Relaxed structures: Fe2Pt4Ni3

One point defect at a time was put into Fe2Pt4Ni3: Fe vacancy; Ni vacancy (next to 4 Fe and 8 Pt); Fe-on-Ni antisite (next to 4 Fe and 8 Pt). The perfect cell has 36 atoms. Its lattice was held, and the atoms relaxed.

Fe2Pt4Ni3 (C2/m), spin-polarized, relaxed in r2SCAN:
{"group": "C2/m", "cell": {"a": 8.216, "b": 3.803, "c": 7.914, "beta": 105.99}, "sites": [["Fe", "4i", 0.1722, 0.5, 0.2276], ["Ni", "2a", 0, 0, 0], ["Ni", "4i", 0.1657, 0.5, 0.5462], ["Pt", "4i", 0.0077, 0, 0.3346], ["Pt", "4i", 0.1659, 0.5, 0.8878]]}

A neutral Fe vacancy in Fe2Pt4Ni3 (C2/m), 36-atom cell, spin-polarized, relaxed in r2SCAN:
35
Lattice="0 -7.6054 0 8.2161 0 0.033 -2.2102 3.8027 7.5989" pbc="T T T"
Ni 4.113 -5.686 0.035
Ni 4.113 -1.92 0.035
Pt 2.505 -3.803 0.831
Pt 6.629 -5.722 0.874
Pt 6.629 -1.884 0.874
Pt 2.52 0 0.877
Fe 0.919 -5.698 1.722
Fe 0.919 -1.908 1.722
Fe 5.013 0 1.745
Fe 5.002 -3.803 1.752
Pt -0.675 -3.803 2.541
Pt -0.645 0 2.549
Pt 3.424 -5.7 2.575
Pt 3.424 -1.906 2.575
Ni 1.741 -3.803 3.433
Ni 5.848 -5.697 3.465
Ni 5.848 -1.908 3.465
Ni 1.765 0 3.489
Ni 0.146 -1.905 4.149
Ni 0.146 1.905 4.149
Ni 4.203 -3.803 4.212
Ni 4.271 0 4.208
Pt 6.666 -3.803 5.08
Pt 2.527 -1.863 5.101
Pt 6.715 0 5.084
Pt 2.527 1.863 5.101
Fe 0.992 -3.803 5.885
Fe 5.094 -1.884 5.89
Fe 5.094 1.884 5.89
Pt -0.573 -1.882 6.734
Pt -0.573 1.882 6.734
Pt 3.474 -3.803 6.773
Pt 3.488 0 6.777
Ni -2.175 -3.803 7.567
Ni 5.998 0 7.603

A neutral Fe vacancy in Fe2Pt4Ni3 (C2/m), 36-atom cell, spin-polarized, relaxed in PBEsol:
35
Lattice="0 -7.5184 0 8.1941 0 -0.0127 -2.2461 3.7592 7.5129" pbc="T T T"
Ni 4.103 -5.641 0.016
Ni 4.103 -1.878 0.016
Pt 6.597 -5.646 0.827
Pt 2.499 -3.759 0.813
Pt 6.597 -1.872 0.827
Pt 2.495 0 0.837
Fe 0.897 -5.633 1.698
Fe 4.977 -3.759 1.698
Fe 0.897 -1.885 1.698
Fe 4.979 0 1.694
Pt 3.398 -5.639 2.525
Pt -0.691 -3.759 2.508
Pt 3.398 -1.879 2.525
Pt -0.672 0 2.522
Ni 5.814 -5.633 3.378
Ni 1.718 -3.759 3.372
Ni 5.814 -1.886 3.378
Ni 1.73 0 3.403
Ni 4.191 -3.759 4.139
Ni 0.127 -1.887 4.107
Ni 4.234 0 4.147
Ni 0.127 1.887 4.107
Pt 6.632 -3.759 4.982
Pt 2.499 -1.846 5.017
Pt 6.674 0 4.983
Pt 2.499 1.846 5.017
Fe 0.963 -3.759 5.795
Fe 5.058 -1.867 5.787
Fe 5.058 1.867 5.787
Pt 3.448 -3.759 6.658
Pt -0.611 -1.861 6.651
Pt 3.432 0 6.673
Pt -0.611 1.861 6.651
Ni -2.22 -3.759 7.495
Ni 5.95 0 7.476

A neutral Ni vacancy (next to 4 Fe and 8 Pt) in Fe2Pt4Ni3 (C2/m), 36-atom cell, spin-polarized, relaxed in r2SCAN:
{"group": "C2/m", "cell": {"a": 15.828, "b": 7.605, "c": 8.216, "beta": 105.99}, "sites": [["Fe", "4i", 0.1119, 0, 0.672], ["Fe", "4i", 0.1127, 0.5, 0.6746], ["Fe", "8j", 0.113, 0.2477, 0.1705], ["Ni", "2b", 0, 0.5, 0], ["Ni", "4h", 0, 0.2518, 0.5], ["Ni", "4i", 0.2262, 0, 0.3335], ["Ni", "4i", 0.227, 0.5, 0.3352], ["Ni", "8j", 0.2262, 0.25, 0.8348], ["Pt", "4i", 0.0563, 0.5, 0.3335], ["Pt", "4i", 0.0565, 0, 0.3355], ["Pt", "4i", 0.1671, 0.5, 0.0087], ["Pt", "4i", 0.1674, 0, 0.0084], ["Pt", "8j", 0.055, 0.2463, 0.8376], ["Pt", "8j", 0.1673, 0.2508, 0.5089]]}

A neutral Ni vacancy (next to 4 Fe and 8 Pt) in Fe2Pt4Ni3 (C2/m), 36-atom cell, spin-polarized, relaxed in PBEsol:
{"group": "C2/m", "cell": {"a": 15.683, "b": 7.518, "c": 8.194, "beta": 106.73}, "sites": [["Fe", "4i", 0.1122, 0, 0.6715], ["Fe", "4i", 0.1131, 0.5, 0.673], ["Fe", "8j", 0.1148, 0.2496, 0.1719], ["Ni", "2b", 0, 0.5, 0], ["Ni", "4h", 0, 0.2495, 0.5], ["Ni", "4i", 0.2252, 0, 0.3326], ["Ni", "4i", 0.2256, 0.5, 0.3339], ["Ni", "8j", 0.2248, 0.2498, 0.8345], ["Pt", "4i", 0.056, 0.5, 0.3343], ["Pt", "4i", 0.0566, 0, 0.3331], ["Pt", "4i", 0.1666, 0, 0.0081], ["Pt", "4i", 0.1671, 0.5, 0.0077], ["Pt", "8j", 0.0544, 0.2465, 0.8384], ["Pt", "8j", 0.1673, 0.2503, 0.5088]]}

A neutral Fe-on-Ni antisite (next to 4 Fe and 8 Pt) in Fe2Pt4Ni3 (C2/m), 36-atom cell, spin-polarized, relaxed in r2SCAN:
{"group": "C2/m", "cell": {"a": 15.828, "b": 7.605, "c": 8.216, "beta": 105.99}, "sites": [["Fe", "2a", 0, 0, 0], ["Fe", "4i", 0.114, 0, 0.6742], ["Fe", "4i", 0.1149, 0.5, 0.6697], ["Fe", "8j", 0.1149, 0.2517, 0.1734], ["Ni", "2b", 0, 0.5, 0], ["Ni", "4h", 0, 0.2502, 0.5], ["Ni", "4i", 0.2261, 0.5, 0.3335], ["Ni", "4i", 0.2266, 0, 0.3341], ["Ni", "8j", 0.2266, 0.2501, 0.8348], ["Pt", "4i", 0.0553, 0.5, 0.3354], ["Pt", "4i", 0.056, 0, 0.3358], ["Pt", "4i", 0.1664, 0.5, 0.0075], ["Pt", "4i", 0.168, 0, 0.0081], ["Pt", "8j", 0.0561, 0.25, 0.8343], ["Pt", "8j", 0.1674, 0.2494, 0.5084]]}

A neutral Fe-on-Ni antisite (next to 4 Fe and 8 Pt) in Fe2Pt4Ni3 (C2/m), 36-atom cell, spin-polarized, relaxed in PBEsol:
{"group": "C2/m", "cell": {"a": 15.683, "b": 7.518, "c": 8.194, "beta": 106.73}, "sites": [["Fe", "2a", 0, 0, 0], ["Fe", "4i", 0.1147, 0, 0.6738], ["Fe", "4i", 0.1151, 0.5, 0.6691], ["Fe", "8j", 0.115, 0.2509, 0.1724], ["Ni", "2b", 0, 0.5, 0], ["Ni", "4h", 0, 0.2497, 0.5], ["Ni", "4i", 0.2251, 0.5, 0.3328], ["Ni", "4i", 0.2253, 0, 0.3335], ["Ni", "8j", 0.2254, 0.2501, 0.834], ["Pt", "4i", 0.0555, 0.5, 0.3351], ["Pt", "4i", 0.0558, 0, 0.3348], ["Pt", "4i", 0.1664, 0.5, 0.0071], ["Pt", "4i", 0.1676, 0, 0.0078], ["Pt", "8j", 0.0558, 0.2498, 0.8349], ["Pt", "8j", 0.1673, 0.2493, 0.5083]]}
